Relaxed structures: HfSnS4

In HfSnS4, every S atom was replaced by O or Te. Each began in the structure of HfSnS4, and the atoms and the lattice relaxed within its symmetry.

HfSnS4 (P-3m1), relaxed in r2SCAN+D3(BJ) (VASP):
{"group": "P-3m1", "cell": {"a": 3.639, "c": 23.632}, "sites": [["Hf", "2c", 0, 0, 0.1238], ["S", "2d", "1/3", "2/3", 0.1841], ["S", "2d", "1/3", "2/3", 0.4359], ["S", "2d", "1/3", "2/3", 0.6884], ["S", "2d", "1/3", "2/3", 0.9364], ["Sn", "2c", 0, 0, 0.3738]]}

HfSnS4 (P-3m1), relaxed in rev-vdW-DF2 (VASP):
{"group": "P-3m1", "cell": {"a": 3.648, "c": 23.458}, "sites": [["Hf", "2c", 0, 0, 0.1237], ["S", "2d", "1/3", "2/3", 0.185], ["S", "2d", "1/3", "2/3", 0.4376], ["S", "2d", "1/3", "2/3", 0.69], ["S", "2d", "1/3", "2/3", 0.9375], ["Sn", "2c", 0, 0, 0.3738]]}

HfSnO4 (P-3m1), relaxed in r2SCAN+D3(BJ) (VASP):
{"group": "P-3m1", "cell": {"a": 3.206, "c": 18.196}, "sites": [["Hf", "2c", 0, 0, 0.1263], ["O", "2d", "1/3", "2/3", 0.1789], ["O", "2d", "1/3", "2/3", 0.4306], ["O", "2d", "1/3", "2/3", 0.6778], ["O", "2d", "1/3", "2/3", 0.9264], ["Sn", "2c", 0, 0, 0.3764]]}

HfSnO4 (P-3m1), relaxed in rev-vdW-DF2 (VASP):
{"group": "P-3m1", "cell": {"a": 3.226, "c": 18.311}, "sites": [["Hf", "2c", 0, 0, 0.126], ["O", "2d", "1/3", "2/3", 0.1786], ["O", "2d", "1/3", "2/3", 0.4311], ["O", "2d", "1/3", "2/3", 0.6788], ["O", "2d", "1/3", "2/3", 0.9267], ["Sn", "2c", 0, 0, 0.3761]]}

HfSnTe4 (P-3m1), relaxed in r2SCAN+D3(BJ) (VASP):
{"group": "P-3m1", "cell": {"a": 4.04, "c": 27.04}, "sites": [["Hf", "2c", 0, 0, 0.1237], ["Sn", "2c", 0, 0, 0.3748], ["Te", "2d", "1/3", "2/3", 0.187], ["Te", "2d", "1/3", "2/3", 0.4405], ["Te", "2d", "1/3", "2/3", 0.6908], ["Te", "2d", "1/3", "2/3", 0.9395]]}

HfSnTe4 (P-3m1), relaxed in rev-vdW-DF2 (VASP):
{"group": "P-3m1", "cell": {"a": 4.026, "c": 26.444}, "sites": [["Hf", "2c", 0, 0, 0.1243], ["Sn", "2c", 0, 0, 0.3773], ["Te", "2d", "1/3", "2/3", 0.19], ["Te", "2d", "1/3", "2/3", 0.4491], ["Te", "2d", "1/3", "2/3", 0.6918], ["Te", "2d", "1/3", "2/3", 0.9413]]}
